Relaxed structures: Ta2Nb2Ru

In Ta2Nb2Ru, a fraction x of the Ru atoms was replaced by Co. Every composition used one cell of 10 atoms with 2 of these sites, and the atoms and the lattice relaxed.

Ta4Nb4CoRu (Cmmm), spin-polarized, relaxed in PBEsol (doubtful: it relaxed to a cell whose proportions differ from the given one's by over 8%):
{"group": "Cmmm", "cell": {"a": 4.523, "b": 16.0, "c": 4.522}, "sites": [["Co", "2a", 0, 0, 0], ["Nb", "4i", 0, 0.1999, 0], ["Nb", "4j", 0, 0.2998, 0.5], ["Ru", "2c", 0, 0.5, 0.5], ["Ta", "4i", 0, 0.4056, 0], ["Ta", "4j", 0, 0.0946, 0.5]]}

Ta4Nb4CoRu (Cmmm), spin-polarized, relaxed in r2SCAN+rVV10:
{"group": "Cmmm", "cell": {"a": 4.544, "b": 16.155, "c": 4.541}, "sites": [["Co", "2a", 0, 0, 0], ["Nb", "4i", 0, 0.2002, 0], ["Nb", "4j", 0, 0.3001, 0.5], ["Ru", "2c", 0, 0.5, 0.5], ["Ta", "4i", 0, 0.4055, 0], ["Ta", "4j", 0, 0.0948, 0.5]]}

Ta4Nb4CoRu (Cmmm), spin-polarized, relaxed in HSE06:
{"group": "Cmmm", "cell": {"a": 4.549, "b": 16.246, "c": 4.546}, "sites": [["Co", "2a", 0, 0, 0], ["Nb", "4i", 0, 0.2009, 0], ["Nb", "4j", 0, 0.2998, 0.5], ["Ru", "2c", 0, 0.5, 0.5], ["Ta", "4i", 0, 0.4051, 0], ["Ta", "4j", 0, 0.095, 0.5]]}

Ta2Nb2Co (I4/mmm), relaxed in r2SCAN:
{"group": "I4/mmm", "cell": {"a": 3.209, "c": 15.864}, "sites": [["Co", "2a", 0, 0, 0], ["Nb", "4e", 0, 0, 0.199], ["Ta", "4e", 0, 0, 0.4081]]}

Ta2Nb2Co (I4/mmm), relaxed in PBEsol (doubtful: it relaxed to a cell whose proportions differ from the given one's by over 8%):
{"group": "I4/mmm", "cell": {"a": 3.193, "c": 15.693}, "sites": [["Co", "2a", 0, 0, 0], ["Nb", "4e", 0, 0, 0.1993], ["Ta", "4e", 0, 0, 0.408]]}

Ta2Nb2Co (I4/mmm), relaxed in r2SCAN+rVV10:
{"group": "I4/mmm", "cell": {"a": 3.201, "c": 15.813}, "sites": [["Co", "2a", 0, 0, 0], ["Nb", "4e", 0, 0, 0.199], ["Ta", "4e", 0, 0, 0.4081]]}

Ta2Nb2Co (started in I4/mmm), relaxed in HSE06:
{"group": "Fmmm", "cell": {"a": 4.521, "b": 4.523, "c": 15.897}, "sites": [["Co", "4a", 0, 0, 0], ["Nb", "8i", 0, 0, 0.1992], ["Ta", "8i", 0, 0, 0.4076]]}
